Tetragonal Y3Ru2Sn from first principles

This crystal was derived from Y3Ru2In (P4/mmm) by replacing In by Sn.

Method
The geometry is from PBEsol (420 eV cutoff) under symmetry constraints. Values from the hybrid HSE06, the hybrid HSE12s+SOC and the machine-learned potential PET-OMat-S follow a separate relaxation.

Computing times, on virtual CPUs of a shared AMD EPYC server
Method | k-points | One run
PBEsol | 12×12×4 | 63 s on 1 CPU
r2SCAN | 12×12×4 | 38 s on 1 CPU
HSE12s+SOC | 10×10×3 | 2.5 min on 16 CPUs
HSE06 | 10×10×3 | 52 s on 4 CPUs
PET-OMat-S | n/a | under 1 s on 1 CPU
One run is the wall time to compute the 6-atom cell from scratch, at fixed geometry with those k-points, plus any analysis of its bands, orbitals and charges, which differs between methods.

HSE06 tends to make a metal's bands too wide and its moments too large, so a GGA is often nearer to measurement. HSE12s+SOC tends to make a metal's bands too wide and its moments too large, so a GGA is often nearer to measurement. HSE12s is a refit of the screened hybrid HSE06, with more exact exchange of half the range. The density of states is a broadened average over interpolated bands, and can be 20% or more from the value at the Fermi level itself.

Properties
Formation energy (eV/atom): PBEsol gives −0.441, HSE06 gives −0.580, PET-OMat-S gives −0.463
Volume per atom (Å³): PBEsol gives 21.14, HSE06 gives 21.63, HSE12s+SOC gives 21.62, PET-OMat-S gives 22.13
Bulk modulus (GPa): PBEsol gives 97, HSE06 gives 96, PET-OMat-S gives 86
Density of states at E_F (states/eV per atom): PBEsol gives 0.45, HSE06 gives 0.34, HSE12s+SOC gives 0.36
Shear modulus (GPa): PBEsol gives 36, HSE06 gives 43, PET-OMat-S gives 38
Debye temperature from elasticity (K): PBEsol gives 261, HSE06 gives 287, PET-OMat-S gives 268
Highest phonon at Γ (cm⁻¹): PBEsol gives 222, HSE06 gives 225, PET-OMat-S gives 213

It has no band gap in PBEsol, and the states at the Fermi level are mainly Ru d and Y d. It has none in HSE12s+SOC or HSE06 either.

Stability
At 0 K, PBEsol finds no imaginary vibration at the zone centre.

Structure
data_Y3Ru2Sn
_symmetry_space_group_name_H-M 'P4/mmm'
_symmetry_Int_Tables_number 123
_cell_length_a 3.456
_cell_length_b 3.456
_cell_length_c 10.619
_cell_angle_alpha 90
_cell_angle_beta 90
_cell_angle_gamma 90
loop_
_atom_site_label
_atom_site_fract_x
_atom_site_fract_y
_atom_site_fract_z
Y1 0 0 0
Y2 0 0 0.3042
Ru1 0.5 0.5 0.1586
Sn1 0.5 0.5 0.5